Relaxed structures: Rb2Al2BiAsH2

A uniaxial stress strained Rb2Al2BiAsH2 along [010]. Positive strain is tensile. Indices refer to the conventional cell of the ordered crystal (Pm). On the hexagonal axes of the simpler crystal in which As and Bi aren't told apart, [010] is of the type <11-20>. The atoms and the rest of the lattice relaxed, so that the only stress is the imposed one.

Rb2Al2BiAsH2 (Pm), relaxed in HSE06 (VASP):
{"group": "Pm", "cell": {"a": 7.012, "b": 12.913, "c": 7.384, "beta": 110.54}, "sites": [["Al", "1a", 0.4303, 0, 0.4852], ["Al", "1b", 0.4464, 0.5, 0.9742], ["Al", "2c", 0.4376, 0.1849, 0.9947], ["Al", "2c", 0.443, 0.3504, 0.4686], ["As", "1b", 0.5691, 0.5, 0.6894], ["As", "2c", 0.5659, 0.3446, 0.1886], ["Bi", "1a", 0.582, 0, 0.1924], ["Bi", "2c", 0.5798, 0.1762, 0.6929], ["H", "1a", 0.178, 0, 0.4017], ["H", "1b", 0.1938, 0.5, 0.8874], ["H", "2c", 0.1853, 0.1827, 0.9104], ["H", "2c", 0.1902, 0.3504, 0.3866], ["Rb", "1a", 0.0016, 0, 0.9873], ["Rb", "1b", 0.9668, 0.5, 0.4961], ["Rb", "2c", 0.9771, 0.345, 0.9983], ["Rb", "2c", 0.9923, 0.1779, 0.4883]]}

Rb2Al2BiAsH2 (Pm), relaxed in PBEsol (VASP):
{"group": "Pm", "cell": {"a": 6.9, "b": 12.88, "c": 7.356, "beta": 110.84}, "sites": [["Al", "1a", 0.4292, 0, 0.4843], ["Al", "1b", 0.4472, 0.5, 0.9747], ["Al", "2c", 0.4372, 0.1848, 0.9946], ["Al", "2c", 0.4437, 0.3504, 0.4692], ["As", "1b", 0.5741, 0.5, 0.6921], ["As", "2c", 0.5709, 0.3445, 0.1906], ["Bi", "1a", 0.587, 0, 0.1933], ["Bi", "2c", 0.5845, 0.1759, 0.6944], ["H", "1a", 0.1701, 0, 0.3981], ["H", "1b", 0.1881, 0.5, 0.8863], ["H", "2c", 0.1782, 0.1824, 0.9073], ["H", "2c", 0.1844, 0.3502, 0.3856], ["Rb", "1a", 0.0032, 0, 0.9867], ["Rb", "1b", 0.9692, 0.5, 0.4973], ["Rb", "2c", 0.9789, 0.3454, 0.9991], ["Rb", "2c", 0.9935, 0.1785, 0.4879]]}

Rb2Al2BiAsH2 (Pm), relaxed in r2SCAN (VASP):
{"group": "Pm", "cell": {"a": 6.994, "b": 12.919, "c": 7.382, "beta": 110.61}, "sites": [["Al", "1a", 0.4296, 0, 0.4851], ["Al", "1b", 0.447, 0.5, 0.9743], ["Al", "2c", 0.4373, 0.1851, 0.9947], ["Al", "2c", 0.4439, 0.3506, 0.4689], ["As", "1b", 0.5694, 0.5, 0.6898], ["As", "2c", 0.5661, 0.3447, 0.1887], ["Bi", "1a", 0.5825, 0, 0.1927], ["Bi", "2c", 0.5804, 0.1762, 0.6933], ["H", "1a", 0.1769, 0, 0.4016], ["H", "1b", 0.194, 0.5, 0.8874], ["H", "2c", 0.1846, 0.1829, 0.9105], ["H", "2c", 0.1907, 0.3506, 0.3867], ["Rb", "1a", 0.0008, 0, 0.986], ["Rb", "1b", 0.9679, 0.5, 0.4967], ["Rb", "2c", 0.9769, 0.3457, 0.9986], ["Rb", "2c", 0.9913, 0.1787, 0.4869]]}

Rb2Al2BiAsH2 (Pm), -0.8% uniaxial strain along [010], relaxed in HSE06 (VASP):
{"group": "Pm", "cell": {"a": 7.019, "b": 12.81, "c": 7.404, "beta": 110.5}, "sites": [["Al", "1a", 0.4298, 0, 0.4843], ["Al", "1b", 0.4464, 0.5, 0.9738], ["Al", "2c", 0.4373, 0.1848, 0.994], ["Al", "2c", 0.4429, 0.3504, 0.4681], ["As", "1b", 0.5694, 0.5, 0.6897], ["As", "2c", 0.5662, 0.3445, 0.1889], ["Bi", "1a", 0.582, 0, 0.1927], ["Bi", "2c", 0.5799, 0.1761, 0.6932], ["H", "1a", 0.1778, 0, 0.4004], ["H", "1b", 0.1941, 0.5, 0.8867], ["H", "2c", 0.1853, 0.1827, 0.9091], ["H", "2c", 0.1904, 0.3505, 0.3858], ["Rb", "1a", 0.0016, 0, 0.9888], ["Rb", "1b", 0.9667, 0.5, 0.4973], ["Rb", "2c", 0.9771, 0.3449, 0.9995], ["Rb", "2c", 0.9924, 0.1779, 0.4898]]}

Rb2Al2BiAsH2 (Pm), -0.8% uniaxial strain along [010], relaxed in PBEsol (VASP):
{"group": "Pm", "cell": {"a": 6.907, "b": 12.777, "c": 7.378, "beta": 110.79}, "sites": [["Al", "1a", 0.4287, 0, 0.4834], ["Al", "1b", 0.4472, 0.5, 0.9742], ["Al", "2c", 0.4369, 0.1847, 0.9938], ["Al", "2c", 0.4436, 0.3504, 0.4686], ["As", "1b", 0.5745, 0.5, 0.6924], ["As", "2c", 0.5712, 0.3444, 0.1909], ["Bi", "1a", 0.5869, 0, 0.1936], ["Bi", "2c", 0.5845, 0.1759, 0.6947], ["H", "1a", 0.1699, 0, 0.3969], ["H", "1b", 0.1884, 0.5, 0.8856], ["H", "2c", 0.1782, 0.1825, 0.906], ["H", "2c", 0.1846, 0.3504, 0.3849], ["Rb", "1a", 0.0032, 0, 0.9883], ["Rb", "1b", 0.9691, 0.5, 0.4985], ["Rb", "2c", 0.9788, 0.3453, 0.0004], ["Rb", "2c", 0.9936, 0.1785, 0.4895]]}

Rb2Al2BiAsH2 (Pm), -0.8% uniaxial strain along [010], relaxed in r2SCAN (VASP):
{"group": "Pm", "cell": {"a": 7.0, "b": 12.817, "c": 7.402, "beta": 110.57}, "sites": [["Al", "1a", 0.4289, 0, 0.4842], ["Al", "1b", 0.447, 0.5, 0.974], ["Al", "2c", 0.4371, 0.185, 0.9941], ["Al", "2c", 0.4438, 0.3505, 0.4683], ["As", "1b", 0.5698, 0.5, 0.6901], ["As", "2c", 0.5665, 0.3446, 0.189], ["Bi", "1a", 0.5824, 0, 0.193], ["Bi", "2c", 0.5804, 0.1761, 0.6936], ["H", "1a", 0.1764, 0, 0.4003], ["H", "1b", 0.1943, 0.5, 0.8867], ["H", "2c", 0.1846, 0.183, 0.9091], ["H", "2c", 0.1908, 0.3508, 0.3859], ["Rb", "1a", 0.0005, 0, 0.9874], ["Rb", "1b", 0.9678, 0.5, 0.4979], ["Rb", "2c", 0.9769, 0.3456, 0.9998], ["Rb", "2c", 0.9916, 0.1788, 0.4886]]}

Rb2Al2BiAsH2 (Pm), -1.6% uniaxial strain along [010], relaxed in HSE06 (VASP):
{"group": "Pm", "cell": {"a": 7.026, "b": 12.706, "c": 7.424, "beta": 110.46}, "sites": [["Al", "1a", 0.4294, 0, 0.4834], ["Al", "1b", 0.4464, 0.5, 0.9734], ["Al", "2c", 0.4369, 0.1847, 0.9932], ["Al", "2c", 0.4428, 0.3503, 0.4676], ["As", "1b", 0.5697, 0.5, 0.69], ["As", "2c", 0.5665, 0.3444, 0.1892], ["Bi", "1a", 0.582, 0, 0.1929], ["Bi", "2c", 0.58, 0.1761, 0.6936], ["H", "1a", 0.1777, 0, 0.3992], ["H", "1b", 0.1943, 0.5, 0.886], ["H", "2c", 0.1852, 0.1828, 0.9078], ["H", "2c", 0.1905, 0.3506, 0.385], ["Rb", "1a", 0.0016, 0, 0.9903], ["Rb", "1b", 0.9667, 0.5, 0.4984], ["Rb", "2c", 0.977, 0.3449, 0.0007], ["Rb", "2c", 0.9924, 0.178, 0.4912]]}

Rb2Al2BiAsH2 (Pm), -1.6% uniaxial strain along [010], relaxed in PBEsol (VASP):
{"group": "Pm", "cell": {"a": 6.914, "b": 12.674, "c": 7.4, "beta": 110.75}, "sites": [["Al", "1a", 0.4281, 0, 0.4823], ["Al", "1b", 0.4472, 0.5, 0.9737], ["Al", "2c", 0.4366, 0.1847, 0.993], ["Al", "2c", 0.4435, 0.3503, 0.4681], ["As", "1b", 0.5749, 0.5, 0.6927], ["As", "2c", 0.5715, 0.3443, 0.1912], ["Bi", "1a", 0.5869, 0, 0.1939], ["Bi", "2c", 0.5846, 0.1757, 0.6951], ["H", "1a", 0.1696, 0, 0.3956], ["H", "1b", 0.1887, 0.5, 0.885], ["H", "2c", 0.1782, 0.1827, 0.9047], ["H", "2c", 0.1848, 0.3505, 0.3841], ["Rb", "1a", 0.0032, 0, 0.9899], ["Rb", "1b", 0.9692, 0.5, 0.4997], ["Rb", "2c", 0.9788, 0.3452, 0.0016], ["Rb", "2c", 0.9935, 0.1786, 0.491]]}

Rb2Al2BiAsH2 (Pm), -1.6% uniaxial strain along [010], relaxed in r2SCAN (VASP):
{"group": "Pm", "cell": {"a": 7.006, "b": 12.713, "c": 7.424, "beta": 110.53}, "sites": [["Al", "1a", 0.4285, 0, 0.4832], ["Al", "1b", 0.4471, 0.5, 0.9737], ["Al", "2c", 0.4367, 0.1849, 0.9932], ["Al", "2c", 0.4437, 0.3504, 0.4679], ["As", "1b", 0.5702, 0.5, 0.6904], ["As", "2c", 0.5669, 0.3444, 0.1893], ["Bi", "1a", 0.5822, 0, 0.193], ["Bi", "2c", 0.5805, 0.176, 0.6939], ["H", "1a", 0.1763, 0, 0.3989], ["H", "1b", 0.1947, 0.5, 0.8861], ["H", "2c", 0.1844, 0.1832, 0.9076], ["H", "2c", 0.1911, 0.3509, 0.3851], ["Rb", "1a", 0.0006, 0, 0.9892], ["Rb", "1b", 0.9679, 0.5, 0.4991], ["Rb", "2c", 0.9769, 0.3456, 0.001], ["Rb", "2c", 0.9913, 0.1787, 0.4901]]}

Rb2Al2BiAsH2 (Pm), -2.4% uniaxial strain along [010], relaxed in HSE06 (VASP):
{"group": "Pm", "cell": {"a": 7.033, "b": 12.603, "c": 7.444, "beta": 110.41}, "sites": [["Al", "1a", 0.4288, 0, 0.4825], ["Al", "1b", 0.4463, 0.5, 0.9729], ["Al", "2c", 0.4367, 0.1846, 0.9925], ["Al", "2c", 0.4427, 0.3503, 0.467], ["As", "1b", 0.57, 0.5, 0.6902], ["As", "2c", 0.5669, 0.3443, 0.1895], ["Bi", "1a", 0.5821, 0, 0.1932], ["Bi", "2c", 0.5801, 0.176, 0.6939], ["H", "1a", 0.1774, 0, 0.3979], ["H", "1b", 0.1946, 0.5, 0.8854], ["H", "2c", 0.1852, 0.1829, 0.9065], ["H", "2c", 0.1907, 0.3507, 0.3843], ["Rb", "1a", 0.0015, 0, 0.9917], ["Rb", "1b", 0.9667, 0.5, 0.4996], ["Rb", "2c", 0.9769, 0.3448, 0.0019], ["Rb", "2c", 0.9925, 0.1779, 0.4927]]}

Rb2Al2BiAsH2 (Pm), -2.4% uniaxial strain along [010], relaxed in PBEsol (VASP):
{"group": "Pm", "cell": {"a": 6.921, "b": 12.571, "c": 7.421, "beta": 110.7}, "sites": [["Al", "1a", 0.4276, 0, 0.4814], ["Al", "1b", 0.4471, 0.5, 0.9733], ["Al", "2c", 0.4362, 0.1846, 0.9922], ["Al", "2c", 0.4433, 0.3503, 0.4674], ["As", "1b", 0.5753, 0.5, 0.693], ["As", "2c", 0.5719, 0.3442, 0.1915], ["Bi", "1a", 0.5869, 0, 0.1942], ["Bi", "2c", 0.5847, 0.1757, 0.6954], ["H", "1a", 0.1695, 0, 0.3944], ["H", "1b", 0.189, 0.5, 0.8843], ["H", "2c", 0.1781, 0.1828, 0.9034], ["H", "2c", 0.185, 0.3507, 0.3833], ["Rb", "1a", 0.0031, 0, 0.9914], ["Rb", "1b", 0.9692, 0.5, 0.5009], ["Rb", "2c", 0.9787, 0.3452, 0.0029], ["Rb", "2c", 0.9936, 0.1786, 0.4925]]}

Rb2Al2BiAsH2 (Pm), -2.4% uniaxial strain along [010], relaxed in r2SCAN (VASP):
{"group": "Pm", "cell": {"a": 7.013, "b": 12.61, "c": 7.444, "beta": 110.49}, "sites": [["Al", "1a", 0.4279, 0, 0.4822], ["Al", "1b", 0.4471, 0.5, 0.9733], ["Al", "2c", 0.4363, 0.1848, 0.9925], ["Al", "2c", 0.4436, 0.3504, 0.4673], ["As", "1b", 0.5705, 0.5, 0.6907], ["As", "2c", 0.5672, 0.3443, 0.1897], ["Bi", "1a", 0.5823, 0, 0.1934], ["Bi", "2c", 0.5805, 0.1759, 0.6942], ["H", "1a", 0.176, 0, 0.3976], ["H", "1b", 0.1949, 0.5, 0.8855], ["H", "2c", 0.1844, 0.1832, 0.9064], ["H", "2c", 0.1912, 0.3511, 0.3843], ["Rb", "1a", 0.0005, 0, 0.9907], ["Rb", "1b", 0.9681, 0.5, 0.5003], ["Rb", "2c", 0.9768, 0.3455, 0.0023], ["Rb", "2c", 0.9915, 0.1788, 0.4916]]}

Rb2Al2BiAsH2 (Pm), -2.4% uniaxial strain along [010], other dimensions held, relaxed in HSE06 (VASP):
{"group": "Pm", "cell": {"a": 7.011, "b": 12.603, "c": 7.383, "beta": 110.55}, "sites": [["Al", "1a", 0.4279, 0, 0.4828], ["Al", "1b", 0.4466, 0.5, 0.9732], ["Al", "2c", 0.4363, 0.1846, 0.9928], ["Al", "2c", 0.4428, 0.3503, 0.4675], ["As", "1b", 0.5715, 0.5, 0.6913], ["As", "2c", 0.5679, 0.3442, 0.19], ["Bi", "1a", 0.5826, 0, 0.1935], ["Bi", "2c", 0.5806, 0.1759, 0.6941], ["H", "1a", 0.1758, 0, 0.3978], ["H", "1b", 0.1941, 0.5, 0.8855], ["H", "2c", 0.1841, 0.1829, 0.9064], ["H", "2c", 0.1902, 0.351, 0.3847], ["Rb", "1a", 0.0015, 0, 0.9903], ["Rb", "1b", 0.967, 0.5, 0.499], ["Rb", "2c", 0.9773, 0.345, 0.0012], ["Rb", "2c", 0.9925, 0.1783, 0.4916]]}

Rb2Al2BiAsH2 (Pm), -2.4% uniaxial strain along [010], other dimensions held, relaxed in PBEsol (VASP):
{"group": "Pm", "cell": {"a": 6.9, "b": 12.571, "c": 7.356, "beta": 110.84}, "sites": [["Al", "1a", 0.4264, 0, 0.4816], ["Al", "1b", 0.4474, 0.5, 0.9736], ["Al", "2c", 0.4359, 0.1845, 0.9925], ["Al", "2c", 0.4434, 0.3504, 0.4679], ["As", "1b", 0.5768, 0.5, 0.6941], ["As", "2c", 0.5729, 0.3442, 0.1921], ["Bi", "1a", 0.5876, 0, 0.1946], ["Bi", "2c", 0.5854, 0.1756, 0.6956], ["H", "1a", 0.1675, 0, 0.3943], ["H", "1b", 0.1885, 0.5, 0.8845], ["H", "2c", 0.177, 0.1828, 0.9033], ["H", "2c", 0.1844, 0.351, 0.3838], ["Rb", "1a", 0.0032, 0, 0.9897], ["Rb", "1b", 0.9694, 0.5, 0.5003], ["Rb", "2c", 0.9791, 0.3453, 0.0021], ["Rb", "2c", 0.9938, 0.179, 0.4913]]}

Rb2Al2BiAsH2 (Pm), -2.4% uniaxial strain along [010], other dimensions held, relaxed in r2SCAN (VASP):
{"group": "Pm", "cell": {"a": 6.993, "b": 12.61, "c": 7.382, "beta": 110.61}, "sites": [["Al", "1a", 0.4272, 0, 0.4826], ["Al", "1b", 0.4471, 0.5, 0.9735], ["Al", "2c", 0.4363, 0.1847, 0.9929], ["Al", "2c", 0.4436, 0.3505, 0.4677], ["As", "1b", 0.5716, 0.5, 0.6916], ["As", "2c", 0.568, 0.3443, 0.1901], ["Bi", "1a", 0.5832, 0, 0.1939], ["Bi", "2c", 0.5813, 0.1759, 0.6944], ["H", "1a", 0.1746, 0, 0.3976], ["H", "1b", 0.1943, 0.5, 0.8856], ["H", "2c", 0.1837, 0.1831, 0.9064], ["H", "2c", 0.1906, 0.3512, 0.3848], ["Rb", "1a", 0.0006, 0, 0.9891], ["Rb", "1b", 0.968, 0.5, 0.4996], ["Rb", "2c", 0.9771, 0.3456, 0.0015], ["Rb", "2c", 0.9916, 0.1791, 0.4905]]}
